Relaxed structures: BeNi

The outermost plane of Be on both faces of a (110) film of BeNi was replaced by Ti, Zn or Ga. The film has 12 atoms in its cell. They relaxed, at the in-plane lattice that an earlier step gave it.

A (110) film of BeNi, about 11 Å thick, relaxed in PBEsol (Quantum ESPRESSO):
12
Lattice="2.5838 0 0 0 3.654 0 0 0 22.135" pbc="T T F"
Be 0 1.827 6.437
Ni 1.292 0 6.573
Be 0 0 8.332
Ni 1.292 1.827 8.326
Be 0 1.827 10.138
Ni 1.292 0 10.161
Be 0 0 11.997
Ni 1.292 1.827 11.975
Ni 1.292 0 13.809
Be 0 1.827 13.803
Ni 1.292 1.827 15.562
Be 0 0 15.698

A (110) film of BeNi, about 11 Å thick, with Ti for the outermost Be, relaxed in PBEsol (Quantum ESPRESSO):
12
Lattice="2.5838 0 0 0 3.654 0 0 0 22.2486" pbc="T T F"
Ti 0 1.827 5.879
Ni 1.292 0 6.659
Ni 1.292 1.827 8.337
Be 0 0 8.447
Ni 1.292 0 10.241
Be 0 1.827 10.155
Ni 1.292 1.827 12.008
Be 0 0 12.094
Be 0 1.827 13.801
Ni 1.292 0 13.911
Ni 1.292 1.827 15.589
Ti 0 0 16.37

A (110) film of BeNi, about 11 Å thick, with Zn for the outermost Be, relaxed in PBEsol (Quantum ESPRESSO):
12
Lattice="2.5838 0 0 0 3.654 0 0 0 22.2486" pbc="T T F"
Zn 0 1.827 5.905
Ni 1.292 0 6.681
Ni 1.292 1.827 8.354
Be 0 0 8.461
Be 0 1.827 10.143
Ni 1.292 0 10.247
Ni 1.292 1.827 12.002
Be 0 0 12.105
Be 0 1.827 13.788
Ni 1.292 0 13.895
Ni 1.292 1.827 15.567
Zn 0 0 16.344

A (110) film of BeNi, about 11 Å thick, with Ga for the outermost Be, relaxed in PBEsol (Quantum ESPRESSO):
12
Lattice="2.5838 0 0 0 3.654 0 0 0 22.2486" pbc="T T F"
Ga 0 1.827 5.985
Ni 1.292 0 6.615
Be 0 0 8.422
Ni 1.292 1.827 8.382
Ni 1.292 0 10.221
Be 0 1.827 10.19
Ni 1.292 1.827 12.028
Be 0 0 12.059
Be 0 1.827 13.826
Ni 1.292 0 13.867
Ni 1.292 1.827 15.634
Ga 0 0 16.264
